Relaxed structures: Fe3Co2Ni

In Fe3Co2Ni, every Fe atom was replaced by Mn or Ru. Each began in the structure of Fe3Co2Ni, and the atoms and the lattice relaxed within its symmetry.

Ru3Co2Ni (P4/mmm), held on the lattice of Fe3Co2Ni, spin-polarized, relaxed in PBE:
{"group": "P4/mmm", "cell": {"a": 2.871, "c": 8.413}, "sites": [["Co", "2h", 0.5, 0.5, 0.3339], ["Ni", "1c", 0.5, 0.5, 0], ["Ru", "1b", 0, 0, 0.5], ["Ru", "2g", 0, 0, 0.1658]]}
